Relaxed structures: Co2PtNi3

One point defect at a time was put into Co2PtNi3: Co vacancy (next to 6 Co and 6 Ni); Pt-on-Co antisite (next to 6 Co and 6 Ni); Pt vacancy. The perfect cell has 36 atoms. Its lattice was held, and the atoms relaxed.

Co2PtNi3 (C2/m), spin-polarized, relaxed in PBEsol:
{"group": "C2/m", "cell": {"a": 8.715, "b": 5.032, "c": 6.828, "beta": 115.18}, "sites": [["Co", "2a", 0, 0, 0], ["Co", "2b", 0, 0.5, 0], ["Co", "4e", 0.25, 0.25, 0], ["Ni", "4i", 0.2231, 0.5, 0.6762], ["Ni", "8j", 0.0236, 0.2533, 0.3237], ["Pt", "4i", 0.2216, 0, 0.6653]]}

A neutral Co vacancy (next to 6 Co and 6 Ni) in Co2PtNi3 (C2/m), 36-atom cell, spin-polarized, relaxed in PBEsol:
{"group": "C2/m", "cell": {"a": 8.715, "b": 15.095, "c": 6.828, "beta": 115.18}, "sites": [["Co", "2b", 0, 0.5, 0], ["Co", "4e", 0.25, 0.25, 0], ["Co", "4g", 0, 0.1682, 0], ["Co", "4g", 0, 0.3335, 0], ["Co", "8j", 0.2473, 0.4162, 0.0013], ["Ni", "4i", 0.2258, 0.5, 0.6823], ["Ni", "8j", 0.0217, 0.0845, 0.3186], ["Ni", "8j", 0.0239, 0.2491, 0.325], ["Ni", "8j", 0.0242, 0.4182, 0.3251], ["Ni", "8j", 0.2222, 0.1669, 0.6743], ["Pt", "4i", 0.2191, 0, 0.6613], ["Pt", "8j", 0.2229, 0.3342, 0.6674]]}

A neutral Pt-on-Co antisite (next to 6 Co and 6 Ni) in Co2PtNi3 (C2/m), 36-atom cell, spin-polarized, relaxed in PBEsol:
{"group": "C2/m", "cell": {"a": 8.715, "b": 15.095, "c": 6.828, "beta": 115.18}, "sites": [["Co", "2b", 0, 0.5, 0], ["Co", "4e", 0.25, 0.25, 0], ["Co", "4g", 0, 0.1709, 0], ["Co", "4g", 0, 0.3334, 0], ["Co", "8j", 0.2439, 0.4146, 0.0002], ["Ni", "4i", 0.2152, 0.5, 0.6691], ["Ni", "8j", 0.0232, 0.0871, 0.3297], ["Ni", "8j", 0.0238, 0.2495, 0.3248], ["Ni", "8j", 0.0245, 0.4174, 0.3237], ["Ni", "8j", 0.2241, 0.1672, 0.6761], ["Pt", "2a", 0, 0, 0], ["Pt", "4i", 0.2215, 0, 0.6654], ["Pt", "8j", 0.2218, 0.3334, 0.6655]]}

A neutral Pt vacancy in Co2PtNi3 (C2/m), 36-atom cell, spin-polarized, relaxed in PBEsol:
35
Lattice="-2.5159 -1.4526 -6.1786 5.0318 2.9051 -6.1786 7.5477 -4.3577 0" pbc="T T T"
Ni 1.238 0.712 -10.358
Ni 3.791 0.708 -10.359
Ni 5.035 -1.461 -10.31
Pt 7.545 -1.454 -10.291
Ni 7.475 -2.915 -8.179
Ni 3.827 -0.786 -8.183
Ni 6.244 -0.785 -8.179
Ni 1.241 -0.713 -8.186
Ni 8.821 -0.717 -8.178
Ni 5.035 1.431 -8.186
Pt 2.517 1.453 -8.248
Co 5.032 -5.793 -6.191
Co 1.264 -3.625 -6.181
Co 3.817 -3.607 -6.212
Co 6.246 -3.599 -6.206
Co 8.792 -3.617 -6.184
Co 2.531 -1.461 -6.191
Co 5.038 -1.507 -6.206
Co 7.533 -1.461 -6.16
Co 10.073 -1.45 -6.181
Co -0.014 -1.439 -6.19
Co 3.778 0.707 -6.19
Co 6.295 0.707 -6.184
Ni 5.033 -4.334 -4.174
Ni 1.236 -2.189 -4.179
Ni 3.795 -2.19 -4.174
Ni 2.509 0.025 -4.18
Pt 7.538 -4.341 -4.111
Ni 6.296 -2.175 -4.122
Ni 8.8 -2.171 -4.131
Pt 5.042 -0.017 -4.111
Pt 2.517 -1.452 -2.069
Ni 6.309 -3.56 -1.998
Ni 8.78 -3.555 -2.004
Ni 5.103 -1.471 -1.998
